Crystal record: NbW4Co5 (P4/mmm)

This crystal was derived from NbW4Mo5 (P4/mmm) by replacing Mo by Co.

Structure relaxed by r2SCAN in our DFT code. Relaxed separately: the hybrid HSE06 (our DFT code) and PBEsol (our DFT code).

Computing times, on virtual CPUs of a shared AMD EPYC server
Method | k-points | One run
r2SCAN (our DFT code) | 10×10×2 | 79 s on 1 CPU
PBEsol (our DFT code) | 10×10×2 | 47 s on 1 CPU
r2SCAN-L (VASP) | 10×10×2 | not given
r2SCAN+rVV10 (our DFT code) | 10×10×2 | 41 s on 1 CPU
HSE06 (our DFT code) | 10×10×2 | 74 s on 6 CPUs
One run is the wall time to compute the 10-atom cell from scratch, at fixed geometry with those k-points, plus any analysis of its bands, orbitals and charges, which differs between methods.

A machine-learned potential finds that this structure, once disturbed, distorts and gains at least 166 meV per atom. r2SCAN: This metal's shear constants change too much with the k-mesh or smearing to give. The properties listed below are for a state with no moment on Co. Bulk NbW4Co5 was computed without spin, since parallel spins gain little or nothing in it. At its relaxed geometry under PBEsol, an antiparallel start keeps its moments and ends about 5 meV per magnetic atom lower, which may be the k-mesh's error, so whether it is magnetic is left open. HSE06 tends to make a metal's bands too wide and its moments too large, so a GGA is often nearer to measurement. The density of states is a broadened average over interpolated bands, and can be 20% or more from the value at the Fermi level itself.

Property | Method and value
Formation energy (eV/atom) | r2SCAN gives 0.363, HSE06 gives 0.699, PBEsol gives 0.173
Volume per atom (Å³) | r2SCAN gives 13.22, HSE06 gives 13.08, PBEsol gives 13.06
Density of states at E_F (states/eV per atom) | r2SCAN gives 1.22, HSE06 gives 0.87, PBEsol gives 1.27
Highest phonon at Γ (cm⁻¹) | PBEsol gives 232

It has no band gap in r2SCAN, and the states at the Fermi level are mainly Co d and W d. It has none in HSE06 either.

At 0 K, r2SCAN finds it unstable against strain. In r2SCAN it is unstable against its elements.

data_NbW4Co5
_symmetry_space_group_name_H-M 'P4/mmm'
_symmetry_Int_Tables_number 123
_cell_length_a 3.167
_cell_length_b 3.167
_cell_length_c 13.173
_cell_angle_alpha 90
_cell_angle_beta 90
_cell_angle_gamma 90
loop_
_atom_site_label
_atom_site_fract_x
_atom_site_fract_y
_atom_site_fract_z
Nb1 0 0 0
Co1 0.5 0.5 0.5
Co2 0.5 0.5 0.1055
Co3 0.5 0.5 0.3019
W1 0 0 0.205
W2 0 0 0.3999